Relaxed structures: H3S2

Hydrostatic pressure was applied to H3S2. The atoms and the lattice relaxed at each pressure.

H3S2 (P1), relaxed in HSE06+D3 (VASP):
10
Lattice="4.0831 -0.4617 0.9161 0.5106 5.76 0.9579 1.8902 2.3245 7.7893" pbc="T T T"
S 1.028 0.609 0.845
H 4.598 5.044 2.806
H 4.013 2.002 3.076
H 2.174 2.311 3.613
S 3.377 2.742 4.01
H 2.846 5.721 5.406
S 1.605 5.229 5.571
H 4.447 6.976 7.077
H 2.46 3.472 7.491
S 4.995 6.064 7.903

H3S2 (P1), relaxed in rVV10 (our DFT code):
10
Lattice="3.8789 -0.4593 0.8449 0.4471 5.5272 0.9473 1.6962 2.2463 7.5889" pbc="T T T"
S 1.039 0.583 0.855
H 4.316 4.791 2.753
H 3.822 1.933 2.921
H 1.941 2.12 3.42
S 3.111 2.652 3.849
H 2.691 5.445 5.287
S 1.421 4.972 5.444
H 4.072 6.782 6.858
H 2.246 3.387 7.297
S 4.614 5.88 7.732

H3S2 (P1), relaxed in r2SCAN+D3(BJ) (our DFT code):
10
Lattice="3.8603 -0.4514 0.8424 0.4566 5.5649 0.9636 1.6732 2.2747 7.6715" pbc="T T T"
S 1.038 0.6 0.86
H 4.325 4.849 2.736
H 3.74 1.952 2.94
H 1.895 2.165 3.514
S 3.082 2.669 3.889
H 2.672 5.502 5.324
S 1.414 5.038 5.5
H 4.071 6.822 6.962
H 2.256 3.422 7.383
S 4.628 5.907 7.79

H3S2 (P1), relaxed in PBEsol+D3(BJ) (GPAW):
10
Lattice="3.6335 -0.3843 0.8364 0.481 5.2039 0.9618 1.6672 2.1953 7.3091" pbc="T T T"
S 0.974 0.577 0.821
H 4.045 4.512 2.719
H 3.652 1.715 2.798
H 1.796 2.03 3.446
S 3.016 2.569 3.721
H 2.76 5.154 5.185
S 1.459 4.725 5.274
H 3.42 1.394 5.647
H 2.14 3.34 6.971
S 4.397 5.697 7.534

H3S2 (P1), relaxed in r2SCAN+rVV10 (our DFT code):
10
Lattice="3.831 -0.4523 0.847 0.4525 5.5702 0.9672 1.6725 2.2831 7.6547" pbc="T T T"
S 1.033 0.6 0.856
H 4.286 4.851 2.744
H 3.711 1.958 2.93
H 1.873 2.171 3.539
S 3.068 2.678 3.889
H 2.676 5.507 5.312
S 1.413 5.049 5.483
H 4.047 6.836 6.958
H 2.248 3.425 7.358
S 4.602 5.916 7.786

H3S2 (P1), at 1.5 GPa, relaxed in HSE06+D3 (VASP):
10
Lattice="3.8068 -0.4806 0.8544 0.4174 5.5175 0.9105 1.7263 2.2268 7.3262" pbc="T T T"
S 1.018 0.566 0.854
H 3.79 1.954 2.847
H 4.205 4.762 2.751
H 1.918 2.121 3.292
S 3.06 2.638 3.757
H 2.66 5.43 5.056
S 1.41 4.968 5.239
H 4.023 6.72 6.648
H 2.269 3.316 7.036
S 4.563 5.82 7.493

H3S2 (P1), at 1.5 GPa, relaxed in rVV10 (our DFT code):
10
Lattice="3.7138 -0.4654 0.8206 0.4026 5.4038 0.9296 1.6307 2.2123 7.3052" pbc="T T T"
S 1.026 0.561 0.861
H 4.086 4.65 2.734
H 3.681 1.897 2.784
H 1.797 2.055 3.271
S 2.953 2.606 3.711
H 2.616 5.31 5.075
S 1.342 4.856 5.24
H 3.855 6.665 6.622
H 2.17 3.313 7.009
S 4.397 5.772 7.505

H3S2 (P1), at 1.5 GPa, relaxed in r2SCAN+D3(BJ) (our DFT code):
10
Lattice="3.6918 -0.4722 0.8197 0.3917 5.4088 0.9253 1.617 2.208 7.2947" pbc="T T T"
S 1.018 0.565 0.862
H 4.06 4.655 2.726
H 3.643 1.901 2.784
H 1.774 2.053 3.267
S 2.921 2.593 3.708
H 2.585 5.316 5.053
S 1.322 4.871 5.232
H 3.831 6.649 6.618
H 2.159 3.302 7.006
S 4.378 5.753 7.475

H3S2 (P1), at 1.5 GPa, relaxed in PBEsol+D3(BJ) (GPAW):
10
Lattice="3.5334 -0.4024 0.79 0.4235 5.0608 0.9295 1.5685 2.1238 7.0702" pbc="T T T"
S 0.985 0.559 0.84
H 3.563 1.655 2.683
H 3.895 4.335 2.679
H 1.672 1.931 3.195
S 2.854 2.486 3.583
H 2.635 4.998 4.984
S 1.338 4.562 5.105
H 3.256 1.348 5.45
H 2.043 3.241 6.745
S 4.203 5.534 7.316

H3S2 (P1), at 1.5 GPa, relaxed in r2SCAN+rVV10 (our DFT code):
10
Lattice="3.6789 -0.4743 0.8193 0.3871 5.4122 0.9274 1.6105 2.2118 7.291" pbc="T T T"
S 1.02 0.565 0.865
H 4.043 4.655 2.728
H 3.628 1.911 2.776
H 1.758 2.052 3.268
S 2.905 2.595 3.709
H 2.578 5.321 5.047
S 1.313 4.875 5.23
H 3.809 6.654 6.622
H 2.157 3.301 7
S 4.361 5.757 7.478

H3S2 (P1), at 1.5 GPa, relaxed in PBEsol+D3 (SIESTA):
10
Lattice="3.5714 -0.3505 0.7958 0.4889 5.0357 0.9839 1.6018 2.1799 7.2152" pbc="T T T"
S 0.958 0.586 0.862
H 3.645 1.6 2.717
H 3.952 4.366 2.745
H 1.728 1.968 3.318
S 2.958 2.522 3.637
H 2.751 5.011 5.163
S 1.425 4.575 5.265
H 3.308 1.462 5.496
H 2.046 3.35 6.88
S 4.304 5.622 7.475
